Relaxed structures: LiMg2

Films of LiMg2 with (0001) faces were cut to different thicknesses. Each has the bulk's composition, and bare surfaces. The in-plane lattice was held at the bulk's, and all atoms relaxed.

LiMg2 (P63/mmc), relaxed in PBE+D3(BJ) (GPAW):
{"group": "P6_3/mmc", "cell": {"a": 3.087, "c": 14.762}, "sites": [["Li", "2c", "1/3", "2/3", 0.25], ["Mg", "4f", "1/3", "2/3", 0.5877]]}

The (0001) surface of LiMg2 (P63/mmc), 7.6 Å film, relaxed in PBE (VASP):
3
Lattice="3.1509 0 0 -1.5754 2.7287 0 0 0 17.9311" pbc="T T F"
Mg 1.575 0.91 6.451
Li 0 1.819 8.966
Mg 1.575 0.91 11.48

The (0001) surface of LiMg2 (P63/mmc), 7.6 Å film, relaxed in PBE+D3(BJ) (GPAW):
3
Lattice="3.0871 0 0 -1.5436 2.6735 0 0 0 17.9311" pbc="T T F"
Mg 1.544 0.891 6.497
Li 0 1.782 8.966
Mg 1.544 0.891 11.434

The (0001) surface of LiMg2 (P63/mmc), 15.1 Å film, relaxed in PBE (VASP):
6
Lattice="3.1509 0 0 -1.5754 2.7287 0 0 0 25.4935" pbc="T T F"
Mg 1.575 0.91 6.403
Li 0 1.819 8.945
Mg 1.575 0.91 11.416
Mg 0 1.819 14.078
Li 1.575 0.91 16.548
Mg 0 1.819 19.09

The (0001) surface of LiMg2 (P63/mmc), 15.1 Å film, relaxed in PBE+D3(BJ) (GPAW):
6
Lattice="3.0871 0 0 -1.5436 2.6735 0 0 0 25.4935" pbc="T T F"
Mg 1.544 0.891 6.534
Li 0 1.782 9.025
Mg 1.544 0.891 11.437
Mg 0 1.782 14.057
Li 1.544 0.891 16.469
Mg 0 1.782 18.959

The (0001) surface of LiMg2 (P63/mmc), 22.7 Å film, relaxed in PBE (VASP):
9
Lattice="3.1509 0 0 -1.5754 2.7287 0 0 0 33.056" pbc="T T F"
Mg 1.575 0.91 6.399
Li 0 1.819 8.939
Mg 1.575 0.91 11.418
Mg 0 1.819 14.064
Li 1.575 0.91 16.528
Mg 0 1.819 18.992
Mg 1.575 0.91 21.638
Li 0 1.819 24.117
Mg 1.575 0.91 26.657

The (0001) surface of LiMg2 (P63/mmc), 22.7 Å film, relaxed in PBE+D3(BJ) (GPAW):
9
Lattice="3.0871 0 0 -1.5436 2.6735 0 0 0 33.056" pbc="T T F"
Mg 1.544 0.891 6.607
Li 0 1.782 9.096
Mg 1.544 0.891 11.52
Mg 0 1.782 14.128
Li 1.544 0.891 16.528
Mg 0 1.782 18.928
Mg 1.544 0.891 21.536
Li 0 1.782 23.96
Mg 1.544 0.891 26.449
